BaCaF2Cl2 (R3m)

BaCaF2Cl2 was modelled from BaCdF2I2 (R3m; itself made from CdF2 by substitution) by replacing Cd by Ca, then replacing I by Cl.

Method
PBEsol: plane-wave DFT (Quantum ESPRESSO), gave the structure
SevenNet-l3i5: machine-learned potential, relaxed for itself

Computing times, on virtual CPUs of a shared server
Method | k-points | One run
PBEsol (Quantum ESPRESSO) | 7×7×7 | 3.2 min on 4 CPUs
SevenNet-l3i5 | n/a | under 1 s on 1 CPU
One run is the wall time to compute the 6-atom cell from scratch, at fixed geometry with those k-points, plus any analysis of its bands, orbitals and charges, which differs between methods.

A machine-learned potential finds that this structure, once disturbed, distorts and gains at least 15 meV per atom.

Properties
Band gap (eV): PBEsol gives 5.64
Formation energy (eV/atom): PBEsol gives −3.147, SevenNet-l3i5 gives −3.124
Volume per atom (Å³): PBEsol gives 23.46, SevenNet-l3i5 gives 25.07
Bulk modulus (GPa): SevenNet-l3i5 gives 33
Shear modulus (GPa): SevenNet-l3i5 gives 11
Highest TO phonon at Γ (cm⁻¹): SevenNet-l3i5 gives 285

In PBEsol the gap is direct; the valence edge is mainly Cl p.

Stability
At 0 K, local-orbital PBE+D3 in the program SIESTA finds no imaginary vibration at the zone centre.

Structure
The crystal is trigonal (R3m). Its primitive cell in extended XYZ format, in Å:
6
Lattice="-4.1592 0 0 2.0796 -3.602 0 2.0796 1.2007 9.3971" pbc="T T T"
F 2.08 -1.201 8.596
F 0 0 3.683
Ca 0 -2.401 8.982
Cl 0 -2.401 6.21
Cl -2.08 -1.201 1.144
Ba -2.08 -1.201 4.275

Ba has 4 Cl at 3.08 to 3.13 and 3 F at 2.47 Å; Ca has 4 Cl at 2.77 to 2.86 and 3 F at 2.43 Å.